Pu4SO3F4 (I-42m)

Pu4SO3F4 was derived from PuOF (P4/nmm) by replacing 25% of the O by S in an ordered pattern.

PBEsol: plane-wave DFT (our DFT code), gave the structure
PBEsol+U: plane-wave DFT (our DFT code; an effective U of 4 eV on Pu f (orthogonalised atomic orbitals)), at the PBEsol geometry

Computing times, on virtual CPUs of a shared AMD EPYC server
Method | k-points | One run
PBEsol (our DFT code) | 6×6×6 | 2.5 min on 2 CPUs
PBEsol+U (our DFT code) | 6×6×6 | 4.9 min on 2 CPUs
r2SCAN (VASP) | 6×6×6 | not given
HSE06 (our DFT code) | 6×6×6 | 24 min on 16 CPUs
One run is the wall time to compute the 12-atom cell from scratch, at fixed geometry with those k-points, plus any analysis of its bands, orbitals and charges, which differs between methods.

A machine-learned potential finds that this structure, once disturbed, distorts and gains at least 33 meV per atom. The formation energy's elemental references include the S8 molecule. In compounds of U, Np and Pu the orbital moment opposes the spin and is usually the larger, so a spin moment doesn't compare with a measured moment. A false metallic state tends to favour parallel spins. Real UO2, for one, is an antiferromagnet, and NpO2 and PuO2 have no ordered moment. Spin-orbit coupling is left out of the properties listed below, though it is strong in a 5f shell. Spin-orbit coupling splits 5f bands by about 1 eV, so the gaps, masses and densities of states of a method without it are rough. Energies that count from Pu use its fcc form with parallel spins, and not the stable α phase. PBEsol: Without a Hubbard U, the 5f levels lie too near the Fermi level, and PBEsol's volumes for magnetic 5f compounds are typically 4 to 5% below the measured ones. PBEsol+U: A partly filled 5f shell can settle in one of several states, which need not be the lowest, nor the same in every cell. Bulk Pu4SO3F4 was computed with parallel spins. At its relaxed geometry under PBEsol, the lower of two antiparallel starts ends about 130 meV per magnetic atom higher, and no other order was tried.

The crystal is tetragonal (I-42m). Its primitive cell in extended XYZ format, in Å:
12
Lattice="-4.0547 4.0547 0 -4.0547 -4.0547 0 4.0547 0 5.7279" pbc="T T T"
S 0 0 0
O -4.055 0 0
O -2.027 -2.027 0
O -2.027 2.027 0
F 0 0 2.926
F -4.055 0 2.802
F -2.027 -2.027 2.864
F -2.027 2.027 2.864
Pu -5.92 0 1.267
Pu -2.189 0 1.267
Pu 0 1.866 4.461
Pu 0 -1.866 4.461

At 0 K, PBEsol finds it unstable against strain.

Property | Method and value
Band gap (eV) | PBEsol+U gives 2.11
Formation energy (eV/atom) | PBEsol gives −3.114
Spin moment per atom (μB) | PBEsol gives 1.67, PBEsol+U gives 1.67
Volume per atom (Å³) | PBEsol gives 15.70